Relaxed structures from a DFT study of H on O's site in ZrO2 (P42/nmc)

They can include metastable forms and reference structures, such as a clean host or a free molecule. Learned potentials proposed many of the starting structures, and made any amorphous part.

A periodic cell (HO39Zr20, charge +1), relaxed in r2SCAN:
60
Lattice="3.6008 7.2017 -5.2272 3.6008 7.2017 5.2272 7.2017 -3.6008 -5.2272" pbc="T T T"
O 9.874 2.703 -8.099
O 8.094 4.516 -7.594
Zr 6.293 4.528 -6.527
Zr 9.911 4.523 -6.549
O 6.302 2.7 -5.511
O 9.892 2.726 -5.498
O 9.932 6.325 -5.493
O 6.158 6.358 -5.489
O 13.654 9.949 -5.488
O 8.104 0.947 -4.965
O 4.496 4.453 -4.965
O 8.053 4.558 -4.999
O 8.078 8.111 -5.007
O 11.767 8.133 -4.973
Zr 4.517 2.642 -3.957
Zr 8.088 2.759 -3.954
Zr 8.116 -0.823 -3.89
Zr 4.486 6.222 -3.893
Zr 8.101 6.338 -3.919
Zr 11.718 6.316 -3.921
Zr 8.118 9.883 -3.909
Zr 11.691 9.917 -3.911
O 6.296 -0.91 -2.882
O 2.728 2.684 -2.884
O 6.303 2.701 -2.886
O 9.876 2.715 -2.883
O 6.307 6.314 -2.883
O 9.893 6.287 -2.887
O 6.33 9.895 -2.872
O 9.904 9.903 -2.877
O 4.535 0.898 -2.391
O 8.12 0.854 -2.363
O 4.487 4.549 -2.361
O 8.071 4.507 -2.391
O 4.502 8.1 -2.37
O 8.115 8.091 -2.367
O 11.7 8.07 -2.36
O 8.108 11.733 -2.36
Zr 2.761 0.908 -1.366
Zr 9.842 4.492 -1.365
Zr 6.327 0.903 -1.319
Zr 2.674 4.503 -1.291
Zr 6.278 4.497 -1.318
Zr 6.297 8.081 -1.324
Zr 9.915 8.075 -1.298
Zr 6.333 11.699 -1.29
O 2.548 2.654 -0.264
O 6.303 2.7 -0.268
O 10.048 6.242 -0.259
O 6.27 6.277 -0.266
O 6.316 9.875 -0.271
O 8.124 4.491 0.221
O 8.149 8.042 0.228
O 4.437 4.466 0.255
O 4.5 8.102 0.297
H 0.901 0.911 0.401
Zr 4.486 6.284 1.305
Zr 8.104 6.261 1.31
O 6.312 6.316 2.339
O 4.501 8.102 2.968

A periodic cell (HO39Zr20, charge -1), relaxed in r2SCAN:
60
Lattice="3.6008 7.2017 -5.2272 3.6008 7.2017 5.2272 7.2017 -3.6008 -5.2272" pbc="T T T"
O 9.903 2.628 -8.095
O 8.123 4.506 -7.573
Zr 9.914 4.522 -6.553
Zr 6.29 4.501 -6.517
O 6.309 2.701 -5.508
O 9.915 2.726 -5.509
O 6.229 6.296 -5.506
O 9.948 6.308 -5.51
O 13.597 9.897 -5.543
O 8.106 0.899 -4.961
O 4.511 4.501 -4.956
O 8.09 4.519 -4.971
O 8.101 8.091 -4.956
O 11.754 8.115 -4.942
H 7.03 -2.698 -4.424
Zr 8.129 -1.112 -4.052
Zr 4.504 6.504 -4.049
Zr 4.492 2.738 -3.916
Zr 8.109 2.655 -3.926
Zr 8.066 6.286 -3.91
Zr 11.689 6.313 -3.921
Zr 8.097 9.885 -3.914
Zr 11.732 9.915 -3.908
O 6.331 -0.838 -2.867
O 2.679 2.654 -2.907
O 6.306 2.708 -2.906
O 9.918 2.76 -2.915
O 6.279 6.298 -2.878
O 9.878 6.272 -2.904
O 6.301 9.917 -2.88
O 9.915 9.907 -2.891
O 4.524 8.101 -2.385
O 11.688 8.072 -2.359
O 8.114 11.712 -2.355
O 4.535 0.904 -2.349
O 8.134 1.048 -2.302
O 4.48 4.363 -2.301
O 8.061 4.516 -2.349
O 8.115 8.106 -2.347
Zr 2.717 0.911 -1.298
Zr 6.332 0.903 -1.341
Zr 2.684 4.533 -1.311
Zr 6.255 4.482 -1.318
Zr 9.83 4.495 -1.317
Zr 6.331 8.077 -1.316
Zr 9.926 8.116 -1.294
Zr 6.319 11.669 -1.312
O 2.636 2.707 -0.285
O 6.303 2.702 -0.269
O 6.275 6.288 -0.278
O 10.005 6.304 -0.311
O 6.311 9.881 -0.28
O 4.47 4.492 0.287
O 8.121 4.51 0.264
O 4.511 8.101 0.293
O 8.124 8.08 0.257
Zr 4.518 6.295 1.31
Zr 8.146 6.32 1.341
O 6.328 6.301 2.335
O 4.493 8.093 3.007

A periodic cell (HO39Zr20, charge -1, atomic moments summing to 1.4 μB), relaxed in r2SCAN:
60
Lattice="3.6008 7.2017 -5.2272 3.6008 7.2017 5.2272 7.2017 -3.6008 -5.2272" pbc="T T T"
O 9.866 2.683 -8.073
O 8.092 4.515 -7.568
Zr 6.28 4.514 -6.513
Zr 9.884 4.51 -6.531
O 6.303 2.699 -5.514
O 9.902 2.707 -5.487
O 6.28 6.329 -5.491
O 9.934 6.302 -5.487
O 13.523 9.926 -5.498
O 8.095 0.878 -4.979
O 4.507 4.517 -4.981
O 8.092 4.506 -4.96
O 8.127 8.091 -4.962
O 11.726 8.111 -4.954
Zr 8.115 -1.098 -3.974
Zr 4.488 6.48 -3.961
Zr 8.104 2.643 -3.935
Zr 4.501 2.752 -3.937
Zr 8.074 6.295 -3.905
Zr 11.695 6.304 -3.918
Zr 8.094 9.886 -3.915
Zr 11.709 9.915 -3.916
O 2.7 2.687 -2.89
O 6.3 2.704 -2.908
O 9.907 2.718 -2.892
O 9.887 6.286 -2.882
O 9.903 9.905 -2.892
O 6.294 -0.889 -2.845
O 6.315 6.291 -2.846
O 6.334 9.922 -2.845
O 4.525 0.91 -2.35
O 11.691 8.068 -2.352
O 8.115 11.736 -2.353
O 8.12 0.95 -2.339
O 4.484 4.472 -2.345
O 8.081 4.49 -2.349
O 4.503 8.099 -2.335
O 8.116 8.095 -2.34
Zr 2.741 0.907 -1.336
Zr 6.333 0.894 -1.324
Zr 2.687 4.515 -1.306
Zr 6.273 4.509 -1.324
Zr 9.867 4.491 -1.338
Zr 6.325 8.094 -1.304
Zr 9.927 8.086 -1.284
Zr 6.316 11.69 -1.31
O 2.691 2.676 -0.271
O 6.3 2.701 -0.29
O 6.271 6.3 -0.261
O 9.918 6.27 -0.263
O 6.301 9.897 -0.26
H 0.901 0.9 0.038
O 4.476 4.491 0.272
O 8.076 4.508 0.266
O 4.5 8.102 0.276
O 8.11 8.096 0.268
Zr 4.511 6.299 1.307
Zr 8.135 6.304 1.324
O 6.318 6.316 2.344
O 4.504 8.103 2.899

A periodic cell (HO39Zr20, charge -3), relaxed in r2SCAN:
60
Lattice="3.6008 7.2017 -5.2272 3.6008 7.2017 5.2272 7.2017 -3.6008 -5.2272" pbc="T T T"
O 9.915 2.606 -8.108
O 8.125 4.453 -7.56
Zr 6.29 4.491 -6.534
Zr 9.908 4.495 -6.542
O 10.116 6.288 -5.596
O 6.378 2.706 -5.531
O 9.945 2.704 -5.511
O 6.301 6.28 -5.489
O 13.55 9.93 -5.548
O 8.153 0.867 -4.976
O 8.154 4.537 -4.951
O 8.299 8.037 -5.011
O 4.524 4.515 -4.92
O 11.842 8.1 -4.91
H 6.962 -2.667 -4.361
Zr 8.159 -1.2 -4.133
Zr 4.512 6.606 -4.106
Zr 11.639 6.288 -3.952
Zr 8.12 2.648 -3.918
Zr 4.438 2.767 -3.863
Zr 7.924 6.313 -3.869
Zr 7.976 9.79 -3.937
Zr 11.69 9.916 -3.922
O 6.319 -0.815 -2.907
O 2.615 2.692 -2.879
O 6.3 2.716 -2.948
O 9.934 2.755 -2.934
O 9.854 6.305 -2.947
O 9.855 9.888 -2.904
O 6.186 6.157 -2.809
O 6.262 10.034 -2.818
O 4.492 0.946 -2.369
O 4.505 8.109 -2.365
O 8.037 8.074 -2.365
O 11.646 8.105 -2.35
O 8.126 1.13 -2.274
O 8.082 4.509 -2.324
O 8.113 11.779 -2.291
O 4.464 4.246 -2.209
Zr 6.289 0.893 -1.378
Zr 2.644 4.534 -1.337
Zr 6.282 4.474 -1.285
Zr 9.93 4.511 -1.324
Zr 6.255 8.096 -1.289
Zr 9.872 8.132 -1.321
Zr 6.286 11.683 -1.291
Zr 2.618 0.915 -1.247
O 2.805 2.722 -0.263
O 6.426 2.67 -0.302
O 6.313 6.317 -0.257
O 9.883 6.337 -0.33
O 6.333 9.875 -0.256
O 8.138 8.134 0.248
O 4.568 4.475 0.347
O 8.079 4.53 0.3
O 4.547 8.071 0.251
Zr 4.549 6.268 1.325
Zr 8.158 6.36 1.303
O 6.354 6.284 2.361
O 4.498 8.072 2.837

A periodic cell (HO39Zr20, charge -2, atomic moments summing to 0.7 μB), relaxed in r2SCAN:
60
Lattice="3.6008 7.2017 -5.2272 3.6008 7.2017 5.2272 7.2017 -3.6008 -5.2272" pbc="T T T"
O 9.895 2.626 -8.095
O 8.117 4.495 -7.565
Zr 9.904 4.502 -6.554
Zr 6.283 4.502 -6.52
O 6.351 2.701 -5.52
O 9.944 2.71 -5.51
O 6.302 6.3 -5.492
O 10.005 6.287 -5.53
O 13.548 9.894 -5.543
O 8.141 0.873 -4.982
O 4.541 4.515 -4.954
O 8.127 4.508 -4.956
O 8.185 8.065 -4.956
O 11.762 8.103 -4.938
H 6.989 -2.704 -4.398
Zr 8.132 -1.187 -4.104
Zr 4.501 6.583 -4.086
Zr 8.108 2.632 -3.926
Zr 4.472 2.765 -3.891
Zr 8.022 6.272 -3.888
Zr 11.662 6.301 -3.934
Zr 8.065 9.867 -3.934
Zr 11.716 9.911 -3.916
O 6.32 -0.835 -2.874
O 2.651 2.677 -2.897
O 6.305 2.716 -2.928
O 9.922 2.759 -2.925
O 6.254 6.254 -2.853
O 9.87 6.281 -2.913
O 9.891 9.905 -2.896
O 6.3 9.959 -2.863
O 4.515 8.104 -2.354
O 8.078 8.094 -2.352
O 11.665 8.08 -2.356
O 4.516 0.93 -2.344
O 8.124 1.076 -2.295
O 4.472 4.321 -2.264
O 8.075 4.514 -2.333
O 8.113 11.749 -2.331
Zr 2.662 0.912 -1.296
Zr 6.311 0.888 -1.344
Zr 2.66 4.526 -1.324
Zr 6.267 4.489 -1.31
Zr 9.88 4.499 -1.306
Zr 6.296 8.089 -1.295
Zr 9.892 8.121 -1.305
Zr 6.298 11.67 -1.318
O 2.758 2.703 -0.269
O 6.335 2.69 -0.287
O 6.311 6.304 -0.267
O 9.902 6.328 -0.311
O 6.32 9.893 -0.268
O 4.535 4.499 0.31
O 8.096 4.509 0.282
O 4.543 8.092 0.271
O 8.123 8.12 0.267
Zr 4.526 6.294 1.317
Zr 8.155 6.332 1.323
O 6.334 6.307 2.349
O 4.488 8.089 2.904

A periodic cell (HO39Zr20, atomic moments summing to 0.7 μB), relaxed in r2SCAN:
60
Lattice="3.6008 7.2017 -5.2272 3.6008 7.2017 5.2272 7.2017 -3.6008 -5.2272" pbc="T T T"
O 9.853 2.703 -8.077
O 8.074 4.516 -7.567
Zr 6.267 4.517 -6.508
Zr 9.88 4.525 -6.549
O 6.291 2.698 -5.504
O 9.887 2.731 -5.49
O 6.162 6.33 -5.49
O 9.913 6.315 -5.483
O 13.595 9.91 -5.491
O 8.094 0.935 -4.973
O 4.489 4.464 -4.973
O 8.049 4.539 -4.968
O 8.062 8.103 -4.968
O 11.732 8.118 -4.964
Zr 8.113 -0.932 -3.929
Zr 4.492 2.689 -3.937
Zr 8.086 2.714 -3.938
Zr 4.48 6.332 -3.928
Zr 8.087 6.316 -3.895
Zr 11.699 6.308 -3.912
Zr 8.1 9.891 -3.906
Zr 11.689 9.909 -3.909
O 6.279 -0.91 -2.854
O 2.702 2.687 -2.883
O 6.289 2.704 -2.886
O 9.878 2.714 -2.882
O 6.306 6.294 -2.852
O 9.881 6.281 -2.879
O 9.891 9.902 -2.879
O 6.33 9.911 -2.85
O 4.521 0.903 -2.355
O 8.106 0.874 -2.359
O 4.471 4.531 -2.359
O 8.066 4.494 -2.351
O 4.491 8.099 -2.388
O 11.681 8.076 -2.362
O 8.101 11.736 -2.362
O 8.106 8.088 -2.342
Zr 2.744 0.91 -1.326
Zr 6.325 0.899 -1.317
Zr 2.662 4.526 -1.294
Zr 6.255 4.501 -1.324
Zr 9.839 4.491 -1.316
Zr 6.299 8.077 -1.311
Zr 9.911 8.086 -1.284
Zr 6.315 11.683 -1.299
O 2.566 2.686 -0.271
O 6.288 2.699 -0.271
O 6.264 6.28 -0.259
O 9.997 6.281 -0.256
O 6.29 9.878 -0.265
H 0.844 0.899 0.305
O 4.436 4.479 0.262
O 8.119 4.499 0.264
O 4.498 8.1 0.296
O 8.11 8.068 0.256
Zr 4.485 6.287 1.316
Zr 8.103 6.287 1.33
O 6.301 6.322 2.347
O 4.488 8.105 2.992

A periodic cell (HO39Zr20, charge +3), relaxed in r2SCAN:
60
Lattice="3.6008 7.2017 -5.2272 3.6008 7.2017 5.2272 7.2017 -3.6008 -5.2272" pbc="T T T"
O 9.846 2.672 -7.992
O 8.135 4.515 -7.602
Zr 6.297 4.434 -6.575
Zr 9.974 4.589 -6.579
H 4.827 6.525 -6.049
O 6.295 2.657 -5.508
O 5.642 6.651 -5.518
O 6.615 -1.077 -5.385
O 9.811 2.846 -5.444
O 9.935 6.349 -5.398
O 13.783 10.033 -5.411
O 7.969 8.074 -5.052
O 7.814 4.72 -5.011
O 8.102 1.015 -4.926
O 4.548 4.43 -4.925
O 11.823 8.167 -4.941
Zr 4.566 2.586 -3.988
Zr 8.062 2.895 -3.976
Zr 11.755 6.319 -3.916
Zr 8.073 9.876 -3.925
Zr 11.67 9.934 -3.851
Zr 8.14 -0.682 -3.77
Zr 8.185 6.395 -3.824
Zr 4.451 6.1 -3.706
O 2.75 2.72 -2.852
O 6.323 2.761 -2.859
O 9.833 2.784 -2.855
O 6.322 6.348 -2.878
O 9.862 10.061 -2.865
O 6.294 -0.859 -2.791
O 9.932 6.291 -2.79
O 6.365 9.954 -2.779
O 4.503 8.125 -2.547
O 4.589 0.96 -2.439
O 8.064 4.572 -2.411
O 8.164 8.112 -2.38
O 8.13 0.861 -2.308
O 4.475 4.566 -2.271
O 11.668 8.107 -2.333
O 8.088 11.896 -2.294
Zr 2.821 1.074 -1.469
Zr 9.824 4.473 -1.402
Zr 6.328 0.911 -1.295
Zr 6.298 4.478 -1.281
Zr 6.317 8.067 -1.333
Zr 2.621 4.589 -1.202
Zr 9.955 7.961 -1.212
Zr 6.352 11.707 -1.217
O 2.462 2.64 -0.181
O 6.243 2.685 -0.217
O 6.245 6.272 -0.24
O 6.361 9.86 -0.224
O 8.109 4.473 0.194
O 8.189 7.965 0.203
O 4.521 8.134 0.198
O 4.333 4.495 0.318
Zr 8.097 6.219 1.347
Zr 4.481 6.33 1.343
O 6.354 6.351 2.388
O 4.512 8.113 2.908

A periodic cell (HO39Zr20, charge +2, atomic moments summing to 0.7 μB), relaxed in r2SCAN:
60
Lattice="3.6008 7.2017 -5.2272 3.6008 7.2017 5.2272 7.2017 -3.6008 -5.2272" pbc="T T T"
O 9.863 2.669 -8.057
O 8.099 4.518 -7.609
Zr 9.918 4.545 -6.563
Zr 6.285 4.55 -6.523
O 6.303 2.706 -5.514
O 9.881 2.754 -5.487
O 9.956 6.341 -5.476
O 6.076 6.42 -5.457
O 13.738 10.01 -5.45
O 8.105 0.988 -4.974
O 4.498 4.422 -4.976
O 8.025 4.61 -5.026
O 8.08 8.125 -5.033
O 11.818 8.159 -4.974
Zr 4.529 2.594 -3.972
Zr 8.078 2.817 -3.971
Zr 11.733 6.323 -3.93
Zr 8.105 6.375 -3.913
Zr 8.122 9.886 -3.895
Zr 11.688 9.929 -3.897
Zr 8.122 -0.712 -3.824
Zr 4.485 6.116 -3.821
O 2.742 2.685 -2.874
O 6.303 2.706 -2.882
O 9.865 2.724 -2.872
O 6.316 6.301 -2.853
O 9.887 6.286 -2.876
O 9.905 9.909 -2.858
O 6.293 -0.89 -2.849
O 6.342 9.932 -2.832
O 4.499 8.103 -2.482
O 4.551 0.903 -2.422
O 8.127 0.865 -2.355
O 4.482 4.546 -2.355
O 8.058 4.508 -2.422
O 11.689 8.05 -2.364
O 8.114 8.095 -2.382
O 8.117 11.761 -2.366
Zr 2.782 0.918 -1.415
Zr 9.825 4.492 -1.414
Zr 6.32 0.917 -1.311
Zr 2.645 4.512 -1.272
Zr 6.288 4.493 -1.308
Zr 6.291 8.074 -1.338
Zr 9.922 8.066 -1.292
Zr 6.361 11.706 -1.27
O 6.251 6.272 -0.253
O 6.326 9.861 -0.262
O 2.463 2.602 -0.226
O 6.301 2.703 -0.245
O 10.126 6.192 -0.225
H 0.911 0.906 0.219
O 8.121 4.487 0.192
O 8.177 8.004 0.2
O 4.502 8.106 0.247
O 4.386 4.453 0.251
Zr 8.106 6.237 1.313
Zr 4.476 6.286 1.296
O 6.32 6.323 2.35
O 4.503 8.106 2.936

A periodic cell (HO39Zr20, charge -2, atomic moments summing to 0.7 μB), relaxed in r2SCAN:
60
Lattice="3.6008 7.2017 -5.2272 3.6008 7.2017 5.2272 7.2017 -3.6008 -5.2272" pbc="T T T"
O 9.898 2.658 -8.09
O 8.111 4.496 -7.563
Zr 6.287 4.493 -6.52
Zr 9.892 4.501 -6.527
O 6.355 2.698 -5.522
O 9.934 2.699 -5.497
O 6.304 6.29 -5.489
O 10.027 6.292 -5.525
O 13.559 9.931 -5.515
O 8.127 0.87 -4.971
O 4.526 4.51 -4.953
O 8.22 8.071 -4.989
O 8.14 4.514 -4.95
O 11.797 8.099 -4.926
Zr 8.16 -1.186 -4.041
Zr 4.522 6.586 -4.036
Zr 8.121 2.627 -3.919
Zr 4.482 2.762 -3.903
Zr 8.008 6.295 -3.888
Zr 11.675 6.28 -3.926
Zr 8.045 9.849 -3.919
Zr 11.713 9.908 -3.918
O 6.326 -0.865 -2.869
O 2.675 2.687 -2.889
O 6.304 2.697 -2.926
O 9.939 2.756 -2.916
O 9.867 6.293 -2.909
O 9.888 9.899 -2.899
O 6.275 6.209 -2.811
O 6.318 10 -2.813
O 8.084 8.091 -2.359
O 4.522 0.916 -2.346
O 8.142 1.063 -2.288
O 4.48 4.353 -2.274
O 8.079 4.485 -2.335
O 4.502 8.1 -2.336
O 11.676 8.082 -2.349
O 8.127 11.763 -2.324
Zr 9.88 4.489 -1.353
Zr 2.729 0.907 -1.29
Zr 6.333 0.889 -1.339
Zr 2.67 4.526 -1.323
Zr 6.273 4.491 -1.304
Zr 6.296 8.081 -1.307
Zr 9.912 8.092 -1.285
Zr 6.32 11.679 -1.282
O 2.745 2.708 -0.267
O 6.378 2.684 -0.291
O 6.309 6.303 -0.252
O 9.942 6.284 -0.289
O 6.329 9.873 -0.254
H 0.879 0.899 -0.055
O 4.541 4.483 0.312
O 8.112 4.515 0.283
O 4.534 8.08 0.273
O 8.155 8.104 0.261
Zr 4.544 6.283 1.321
Zr 8.164 6.323 1.323
O 6.346 6.314 2.356
O 4.518 8.118 2.892

A periodic cell (HO39Zr20, charge -3), relaxed in r2SCAN:
60
Lattice="3.6008 7.2017 -5.2272 3.6008 7.2017 5.2272 7.2017 -3.6008 -5.2272" pbc="T T T"
O 9.913 2.608 -8.069
O 8.146 4.501 -7.58
Zr 6.302 4.491 -6.537
Zr 9.925 4.502 -6.53
O 6.318 2.698 -5.531
O 9.92 2.711 -5.494
O 6.311 6.288 -5.51
O 9.999 6.285 -5.517
O 13.494 9.915 -5.507
O 8.118 0.872 -4.976
O 4.504 4.514 -4.974
O 8.116 4.502 -4.956
O 8.229 8.056 -4.972
O 11.738 8.114 -4.92
Zr 8.131 -1.243 -4.078
Zr 4.49 6.623 -4.056
Zr 8.14 2.62 -3.909
Zr 4.48 2.774 -3.902
Zr 8.01 6.28 -3.895
Zr 11.667 6.299 -3.933
Zr 8.057 9.854 -3.935
Zr 11.76 9.947 -3.929
O 2.66 2.686 -2.897
O 6.309 2.698 -2.945
O 9.955 2.721 -2.909
O 9.874 6.304 -2.896
O 9.912 9.91 -2.91
O 6.357 -0.8 -2.844
O 6.272 6.209 -2.844
O 6.305 9.99 -2.834
O 8.087 8.106 -2.353
O 4.515 0.923 -2.337
O 8.141 1.104 -2.264
O 4.482 4.313 -2.269
O 8.105 4.487 -2.336
O 4.511 8.095 -2.336
O 11.682 8.072 -2.336
O 8.137 11.737 -2.335
Zr 2.695 0.905 -1.303
Zr 6.325 0.902 -1.324
Zr 2.689 4.517 -1.307
Zr 6.297 4.502 -1.318
Zr 9.931 4.5 -1.311
Zr 6.305 8.107 -1.306
Zr 9.923 8.109 -1.303
Zr 6.331 11.683 -1.312
O 2.77 2.69 -0.269
O 6.303 2.699 -0.303
O 6.228 6.321 -0.291
O 9.874 6.318 -0.278
O 6.289 9.894 -0.26
H 0.906 0.927 -0.168
O 4.507 8.102 0.244
O 4.486 4.496 0.308
O 7.991 4.531 0.254
O 8.094 8.108 0.273
Zr 4.562 6.306 1.3
Zr 8.223 6.312 1.328
O 6.36 6.284 2.33
O 4.515 8.08 2.805

A periodic cell (HO95Zr48, charge +1), relaxed in r2SCAN:
144
Lattice="0 -7.2017 10.4544 7.2017 -10.8025 0 7.2017 10.8025 0" pbc="T T T"
O 8.1 -2.689 0.244
O 4.467 0.902 0.235
O 11.736 0.9 0.235
O 4.558 -6.333 0.259
O 8.1 -6.247 0.263
O 4.444 -2.667 0.26
O 11.761 -2.666 0.26
O 8.101 0.902 0.253
O 4.442 4.469 0.26
O 8.103 4.491 0.264
O 8.103 8.048 0.272
H 0.901 0.899 0.407
Zr 8.101 -8.029 1.324
Zr 4.499 -4.5 1.286
Zr 8.102 -4.463 1.299
Zr 11.705 -4.5 1.287
Zr 0.901 -0.97 1.328
Zr 4.511 -0.888 1.311
Zr 8.101 -0.897 1.295
Zr 11.691 -0.888 1.312
Zr 4.515 2.691 1.312
Zr 8.102 2.696 1.305
Zr 11.691 2.69 1.312
Zr 8.102 6.266 1.311
O 6.287 -8.103 2.334
O 9.916 -8.1 2.332
O 2.696 -4.494 2.338
O 6.306 -4.507 2.329
O 9.897 -4.508 2.328
O 2.715 -0.896 2.337
O 6.301 -0.899 2.333
O 9.901 -0.898 2.333
O 13.489 -0.9 2.336
O 6.302 2.7 2.34
O 9.902 2.699 2.339
O 6.307 6.309 2.337
O 8.101 -9.903 2.826
O 8.101 -6.35 2.857
O 4.49 -6.293 2.868
O 4.508 -2.709 2.87
O 8.101 -2.694 2.865
O 11.694 -2.709 2.87
O 0.901 -2.649 2.867
O 4.509 0.901 2.867
O 8.101 0.899 2.875
O 11.694 0.9 2.867
O 4.512 4.511 2.868
O 8.102 4.496 2.899
Zr 6.307 -9.908 3.896
Zr 2.706 -6.296 3.928
Zr 6.289 -6.304 3.906
Zr 9.914 -6.305 3.906
Zr 2.713 -2.699 3.916
Zr 6.302 -2.698 3.912
Zr 9.899 -2.699 3.912
Zr 13.491 -2.698 3.915
Zr 2.695 0.894 3.896
Zr 6.305 0.903 3.923
Zr 9.898 0.903 3.922
Zr 6.296 4.508 3.929
O 6.305 -11.702 4.945
O 6.3 -8.107 4.938
O 9.904 -8.107 4.938
O 6.299 -4.502 4.941
O 9.904 -4.501 4.941
O 2.696 -0.899 4.945
O 6.306 -0.899 4.949
O 9.897 -0.899 4.949
O 2.703 -4.495 4.955
O 13.499 -4.495 4.955
O 6.3 2.702 4.955
O 9.902 2.702 4.955
O 4.504 -9.907 5.481
O 8.101 -9.905 5.46
O 4.506 -6.301 5.474
O 8.102 -6.3 5.474
O 11.695 -6.302 5.474
O 0.899 -2.707 5.489
O 4.503 -2.694 5.483
O 8.102 -2.699 5.484
O 11.701 -2.694 5.482
O 4.497 0.895 5.481
O 8.101 0.907 5.499
O 8.101 4.505 5.549
Zr 8.101 -11.702 6.515
Zr 4.512 -8.108 6.51
Zr 8.101 -8.106 6.503
Zr 11.691 -8.109 6.51
Zr 4.512 -4.496 6.513
Zr 8.102 -4.499 6.512
Zr 11.691 -4.495 6.512
Zr 4.501 -0.898 6.531
Zr 8.102 -0.902 6.527
Zr 11.702 -0.897 6.53
Zr 0.9 -4.486 6.55
Zr 8.101 2.693 6.552
O 6.304 -11.71 7.561
O 9.899 -11.711 7.561
O 2.718 -8.084 7.568
O 6.31 -8.112 7.551
O 9.893 -8.112 7.551
O 2.718 -4.516 7.567
O 6.309 -4.49 7.556
O 9.894 -4.49 7.556
O 13.485 -4.516 7.567
O 6.303 -0.89 7.567
O 9.9 -0.891 7.567
O 6.283 2.718 7.569
O 8.101 -13.521 8.106
O 4.494 -9.896 8.102
O 8.101 -9.911 8.086
O 4.534 -6.3 8.073
O 8.102 -6.302 8.09
O 11.669 -6.3 8.073
O 4.495 -2.705 8.104
O 8.101 -2.691 8.104
O 11.708 -2.706 8.103
O 4.507 0.905 8.102
O 8.102 0.92 8.113
O 0.9 -6.301 8.221
Zr 6.301 -9.893 9.121
Zr 9.902 -9.893 9.12
Zr 2.767 -6.302 9.095
Zr 6.321 -6.3 9.136
Zr 9.883 -6.3 9.136
Zr 13.436 -6.301 9.095
Zr 6.297 -2.709 9.128
Zr 9.906 -2.709 9.127
Zr 6.306 -13.506 9.153
Zr 2.697 -9.899 9.156
Zr 2.695 -2.704 9.152
Zr 6.305 0.904 9.156
O 6.444 -15.351 10.184
O 6.268 -11.68 10.168
O 9.934 -11.68 10.168
O 2.558 -8.054 10.187
O 6.292 -8.095 10.174
O 9.91 -8.096 10.174
O 13.65 -8.053 10.186
O 2.552 -4.548 10.183
O 6.293 -4.506 10.179
O 9.912 -4.506 10.179
O 6.269 -0.921 10.176
O 9.935 -0.921 10.175
